Relaxed structures: AgSnGaF6

Hydrostatic pressure was applied to AgSnGaF6. The atoms and the lattice relaxed at each pressure.

AgSnGaF6 (P312), relaxed in AM05 (SIESTA):
{"group": "P312", "cell": {"a": 5.711, "c": 4.845}, "sites": [["Ag", "1a", 0, 0, 0], ["F", "6l", 0.049, 0.3959, 0.2274], ["Ga", "1c", "1/3", "2/3", 0], ["Sn", "1f", "2/3", "1/3", 0.5]]}

AgSnGaF6 (P312), at 5 GPa, relaxed in r2SCAN (our DFT code):
{"group": "P312", "cell": {"a": 5.678, "c": 4.504}, "sites": [["Ag", "1a", 0, 0, 0], ["F", "6l", 0.0535, 0.3966, 0.2358], ["Ga", "1c", "1/3", "2/3", 0], ["Sn", "1f", "2/3", "1/3", 0.5]]}

AgSnGaF6 (P312), at 5 GPa, relaxed in PBEsol (our DFT code):
{"group": "P312", "cell": {"a": 5.643, "c": 4.562}, "sites": [["Ag", "1a", 0, 0, 0], ["F", "6l", 0.0507, 0.3945, 0.2351], ["Ga", "1c", "1/3", "2/3", 0], ["Sn", "1f", "2/3", "1/3", 0.5]]}

AgSnGaF6 (P312), at 5 GPa, relaxed in AM05 (SIESTA):
{"group": "P312", "cell": {"a": 5.704, "c": 4.498}, "sites": [["Ag", "1a", 0, 0, 0], ["F", "6l", 0.052, 0.3922, 0.2384], ["Ga", "1c", "1/3", "2/3", 0], ["Sn", "1f", "2/3", "1/3", 0.5]]}

AgSnGaF6 (P312), at 10 GPa, relaxed in r2SCAN (our DFT code):
{"group": "P312", "cell": {"a": 5.676, "c": 4.232}, "sites": [["Ag", "1a", 0, 0, 0], ["F", "6l", 0.0549, 0.3932, 0.244], ["Ga", "1c", "1/3", "2/3", 0], ["Sn", "1f", "2/3", "1/3", 0.5]]}

AgSnGaF6 (P312), at 10 GPa, relaxed in PBEsol (our DFT code):
{"group": "P312", "cell": {"a": 5.646, "c": 4.273}, "sites": [["Ag", "1a", 0, 0, 0], ["F", "6l", 0.0527, 0.391, 0.2438], ["Ga", "1c", "1/3", "2/3", 0], ["Sn", "1f", "2/3", "1/3", 0.5]]}

AgSnGaF6 (P312), at 10 GPa, relaxed in AM05 (SIESTA):
{"group": "P312", "cell": {"a": 5.713, "c": 4.209}, "sites": [["Ag", "1a", 0, 0, 0], ["F", "6l", 0.0529, 0.3886, 0.2461], ["Ga", "1c", "1/3", "2/3", 0], ["Sn", "1f", "2/3", "1/3", 0.5]]}

AgSnGaF6 (P312), at 15 GPa, relaxed in r2SCAN (our DFT code):
{"group": "P312", "cell": {"a": 5.682, "c": 4.007}, "sites": [["Ag", "1a", 0, 0, 0], ["F", "6l", 0.0546, 0.3901, 0.2493], ["Ga", "1c", "1/3", "2/3", 0], ["Sn", "1f", "2/3", "1/3", 0.5]]}

AgSnGaF6 (P312), at 15 GPa, relaxed in PBEsol (our DFT code):
{"group": "P312", "cell": {"a": 5.664, "c": 4.018}, "sites": [["Ag", "1a", 0, 0, 0], ["F", "6l", 0.0528, 0.3879, 0.2497], ["Ga", "1c", "1/3", "2/3", 0], ["Sn", "1f", "2/3", "1/3", 0.5]]}

AgSnGaF6 (P312), at 15 GPa, relaxed in AM05 (SIESTA):
{"group": "P312", "cell": {"a": 5.751, "c": 3.918}, "sites": [["Ag", "1a", 0, 0, 0], ["F", "6l", 0.0522, 0.3852, 0.2517], ["Ga", "1c", "1/3", "2/3", 0], ["Sn", "1f", "2/3", "1/3", 0.5]]}

AgSnGaF6 (P312), at 20 GPa, relaxed in r2SCAN (our DFT code) (doubtful: two programs disagree under PBEsol):
{"group": "P312", "cell": {"a": 5.707, "c": 3.785}, "sites": [["Ag", "1a", 0, 0, 0], ["F", "6l", 0.053, 0.387, 0.2528], ["Ga", "1c", "1/3", "2/3", 0], ["Sn", "1f", "2/3", "1/3", 0.5]]}

AgSnGaF6 (P312), at 20 GPa, relaxed in PBEsol (our DFT code) (doubtful: two programs disagree under PBEsol):
{"group": "P312", "cell": {"a": 5.707, "c": 3.755}, "sites": [["Ag", "1a", 0, 0, 0], ["F", "6l", 0.051, 0.3845, 0.2534], ["Ga", "1c", "1/3", "2/3", 0], ["Sn", "1f", "2/3", "1/3", 0.5]]}

AgSnGaF6 (P312), at 20 GPa, relaxed in AM05 (SIESTA):
{"group": "P312", "cell": {"a": 5.816, "c": 3.614}, "sites": [["Ag", "1a", 0, 0, 0], ["F", "6l", 0.049, 0.3812, 0.2546], ["Ga", "1c", "1/3", "2/3", 0], ["Sn", "1f", "2/3", "1/3", 0.5]]}
